Relaxed structures: Y2WMoSi2C

A uniaxial stress strained Y2WMoSi2C along [001]. Positive strain is tensile. Indices refer to the conventional cell of the ordered crystal (Cm). The atoms and the rest of the lattice relaxed, so that the only stress is the imposed one.

Y2WMoSi2C (Cm), relaxed in PBEsol (VASP):
{"group": "Cm", "cell": {"a": 11.03, "b": 3.779, "c": 7.07, "beta": 125.33}, "sites": [["C", "2a", 0.0737, 0.5, 0.2962], ["Mo", "2a", 0.2808, 0.5, 0.3807], ["Si", "2a", 0.206, 0.5, 0.9582], ["Si", "2a", 0.4434, 0, 0.6339], ["W", "2a", 0.3677, 0, 0.2129], ["Y", "2a", 0.0001, 0, 0.0009], ["Y", "2a", 0.1489, 0, 0.5915]]}

Y2WMoSi2C (Cm), relaxed in SOGGA11 (VASP):
{"group": "Cm", "cell": {"a": 11.17, "b": 3.853, "c": 7.2, "beta": 125.58}, "sites": [["C", "2a", 0.074, 0.5, 0.2963], ["Mo", "2a", 0.2807, 0.5, 0.3772], ["Si", "2a", 0.2087, 0.5, 0.9619], ["Si", "2a", 0.4403, 0, 0.6301], ["W", "2a", 0.3675, 0, 0.2161], ["Y", "2a", 0.0011, 0, 0.0052], ["Y", "2a", 0.1482, 0, 0.5874]]}

Y2WMoSi2C (Cm), -2% uniaxial strain along [001], relaxed in r2SCAN (VASP):
{"group": "Cm", "cell": {"a": 10.976, "b": 3.874, "c": 6.989, "beta": 124.77}, "sites": [["C", "2a", 0.0732, 0.5, 0.2958], ["Mo", "2a", 0.2821, 0.5, 0.3821], ["Si", "2a", 0.2075, 0.5, 0.9595], ["Si", "2a", 0.4426, 0, 0.6331], ["W", "2a", 0.3661, 0, 0.2113], ["Y", "2a", 0.1493, 0, 0.5937], ["Y", "2a", 0.4996, 0.5, 0.9988]]}

Y2WMoSi2C (Cm), -2% uniaxial strain along [001], relaxed in PBEsol (VASP):
{"group": "Cm", "cell": {"a": 10.924, "b": 3.825, "c": 6.929, "beta": 124.5}, "sites": [["C", "2a", 0.0737, 0.5, 0.2961], ["Mo", "2a", 0.282, 0.5, 0.3827], ["Si", "2a", 0.2066, 0.5, 0.9575], ["Si", "2a", 0.4428, 0, 0.6347], ["W", "2a", 0.3664, 0, 0.2107], ["Y", "2a", 0.0006, 0, 0.0001], ["Y", "2a", 0.1485, 0, 0.5924]]}

Y2WMoSi2C (Cm), -2% uniaxial strain along [001], relaxed in SOGGA11 (VASP):
{"group": "Cm", "cell": {"a": 11.077, "b": 3.89, "c": 7.056, "beta": 124.81}, "sites": [["C", "2a", 0.074, 0.5, 0.2962], ["Mo", "2a", 0.2816, 0.5, 0.3788], ["Si", "2a", 0.2091, 0.5, 0.9612], ["Si", "2a", 0.4399, 0, 0.6311], ["W", "2a", 0.3665, 0, 0.2142], ["Y", "2a", 0.0012, 0, 0.0037], ["Y", "2a", 0.1481, 0, 0.589]]}

Y2WMoSi2C (Cm), -1% uniaxial strain along [001], relaxed in r2SCAN (VASP):
{"group": "Cm", "cell": {"a": 11.027, "b": 3.852, "c": 7.06, "beta": 125.18}, "sites": [["C", "2a", 0.0731, 0.5, 0.2958], ["Mo", "2a", 0.2816, 0.5, 0.3812], ["Si", "2a", 0.2072, 0.5, 0.9599], ["Si", "2a", 0.4428, 0, 0.6326], ["W", "2a", 0.3667, 0, 0.2123], ["Y", "2a", 0.1495, 0, 0.5932], ["Y", "2a", 0.4995, 0.5, 0.9992]]}

Y2WMoSi2C (Cm), -1% uniaxial strain along [001], relaxed in PBEsol (VASP):
{"group": "Cm", "cell": {"a": 10.978, "b": 3.802, "c": 7.0, "beta": 124.93}, "sites": [["C", "2a", 0.0737, 0.5, 0.2961], ["Mo", "2a", 0.2814, 0.5, 0.3817], ["Si", "2a", 0.2063, 0.5, 0.9579], ["Si", "2a", 0.443, 0, 0.6342], ["W", "2a", 0.367, 0, 0.2118], ["Y", "2a", 0.0004, 0, 0.0005], ["Y", "2a", 0.1487, 0, 0.592]]}

Y2WMoSi2C (Cm), -1% uniaxial strain along [001], relaxed in SOGGA11 (VASP):
{"group": "Cm", "cell": {"a": 11.124, "b": 3.871, "c": 7.128, "beta": 125.2}, "sites": [["C", "2a", 0.074, 0.5, 0.2963], ["Mo", "2a", 0.2812, 0.5, 0.378], ["Si", "2a", 0.2089, 0.5, 0.9616], ["Si", "2a", 0.4401, 0, 0.6305], ["W", "2a", 0.367, 0, 0.2152], ["Y", "2a", 0.0011, 0, 0.0044], ["Y", "2a", 0.1482, 0, 0.5883]]}

Y2WMoSi2C (Cm), +1% uniaxial strain along [001], relaxed in r2SCAN (VASP):
{"group": "Cm", "cell": {"a": 11.123, "b": 3.811, "c": 7.203, "beta": 125.95}, "sites": [["C", "2a", 0.0731, 0.5, 0.2959], ["Mo", "2a", 0.2806, 0.5, 0.3794], ["Si", "2a", 0.2067, 0.5, 0.9604], ["Si", "2a", 0.4433, 0, 0.6319], ["W", "2a", 0.3678, 0, 0.2143], ["Y", "2a", 0.1497, 0, 0.592], ["Y", "2a", 0.4992, 0.5, 0.0003]]}

Y2WMoSi2C (Cm), +1% uniaxial strain along [001], relaxed in PBEsol (VASP):
{"group": "Cm", "cell": {"a": 11.079, "b": 3.757, "c": 7.141, "beta": 125.72}, "sites": [["C", "2a", 0.0736, 0.5, 0.2962], ["Mo", "2a", 0.2803, 0.5, 0.3796], ["Si", "2a", 0.2057, 0.5, 0.9584], ["Si", "2a", 0.4436, 0, 0.6336], ["W", "2a", 0.3683, 0, 0.214], ["Y", "2a", 0.1491, 0, 0.591], ["Y", "2a", 0.4999, 0.5, 0.0014]]}

Y2WMoSi2C (Cm), +1% uniaxial strain along [001], relaxed in SOGGA11 (VASP):
{"group": "Cm", "cell": {"a": 11.214, "b": 3.834, "c": 7.272, "beta": 125.96}, "sites": [["C", "2a", 0.074, 0.5, 0.2963], ["Mo", "2a", 0.2804, 0.5, 0.3764], ["Si", "2a", 0.2084, 0.5, 0.9621], ["Si", "2a", 0.4406, 0, 0.6298], ["W", "2a", 0.3679, 0, 0.217], ["Y", "2a", 0.001, 0, 0.0061], ["Y", "2a", 0.1483, 0, 0.5865]]}

Y2WMoSi2C (Cm), +2% uniaxial strain along [001], relaxed in r2SCAN (VASP):
{"group": "Cm", "cell": {"a": 11.167, "b": 3.792, "c": 7.274, "beta": 126.31}, "sites": [["C", "2a", 0.0731, 0.5, 0.2959], ["Mo", "2a", 0.2802, 0.5, 0.3785], ["Si", "2a", 0.2064, 0.5, 0.9606], ["Si", "2a", 0.4436, 0, 0.6317], ["W", "2a", 0.3683, 0, 0.2153], ["Y", "2a", 0.1498, 0, 0.5913], ["Y", "2a", 0.4991, 0.5, 0.001]]}

Y2WMoSi2C (Cm), +2% uniaxial strain along [001], relaxed in PBEsol (VASP):
{"group": "Cm", "cell": {"a": 11.127, "b": 3.736, "c": 7.212, "beta": 126.08}, "sites": [["C", "2a", 0.0736, 0.5, 0.2962], ["Mo", "2a", 0.2798, 0.5, 0.3786], ["Si", "2a", 0.2054, 0.5, 0.9586], ["Si", "2a", 0.4439, 0, 0.6333], ["W", "2a", 0.3688, 0, 0.2151], ["Y", "2a", 0.1492, 0, 0.5904], ["Y", "2a", 0.4997, 0.5, 0.002]]}

Y2WMoSi2C (Cm), +2% uniaxial strain along [001], relaxed in SOGGA11 (VASP):
{"group": "Cm", "cell": {"a": 11.256, "b": 3.817, "c": 7.344, "beta": 126.31}, "sites": [["C", "2a", 0.0739, 0.5, 0.2964], ["Mo", "2a", 0.28, 0.5, 0.3757], ["Si", "2a", 0.2081, 0.5, 0.9624], ["Si", "2a", 0.4409, 0, 0.6294], ["W", "2a", 0.3683, 0, 0.2178], ["Y", "2a", 0.001, 0, 0.0071], ["Y", "2a", 0.1483, 0, 0.5855]]}

Y2WMoSi2C (Cm), +2% uniaxial strain along [001], other dimensions held, relaxed in r2SCAN (VASP):
{"group": "Cm", "cell": {"a": 11.151, "b": 3.831, "c": 7.274, "beta": 126.12}, "sites": [["C", "2a", 0.073, 0.5, 0.2959], ["Mo", "2a", 0.2805, 0.5, 0.3784], ["Si", "2a", 0.2072, 0.5, 0.9615], ["Si", "2a", 0.4429, 0, 0.6309], ["W", "2a", 0.3679, 0, 0.2153], ["Y", "2a", 0.1496, 0, 0.5914], ["Y", "2a", 0.4993, 0.5, 0.0009]]}

Y2WMoSi2C (Cm), +2% uniaxial strain along [001], other dimensions held, relaxed in PBEsol (VASP):
{"group": "Cm", "cell": {"a": 11.104, "b": 3.779, "c": 7.212, "beta": 125.86}, "sites": [["C", "2a", 0.0736, 0.5, 0.2962], ["Mo", "2a", 0.2802, 0.5, 0.3786], ["Si", "2a", 0.2062, 0.5, 0.9596], ["Si", "2a", 0.4432, 0, 0.6325], ["W", "2a", 0.3683, 0, 0.215], ["Y", "2a", 0.1489, 0, 0.5904], ["Y", "2a", 0.5, 0.5, 0.0019]]}

Y2WMoSi2C (Cm), +2% uniaxial strain along [001], other dimensions held, relaxed in SOGGA11 (VASP):
{"group": "Cm", "cell": {"a": 11.246, "b": 3.853, "c": 7.344, "beta": 126.12}, "sites": [["C", "2a", 0.0739, 0.5, 0.2963], ["Mo", "2a", 0.2802, 0.5, 0.3753], ["Si", "2a", 0.2089, 0.5, 0.9634], ["Si", "2a", 0.4402, 0, 0.6286], ["W", "2a", 0.3681, 0, 0.218], ["Y", "2a", 0.0012, 0, 0.0071], ["Y", "2a", 0.1481, 0, 0.5855]]}
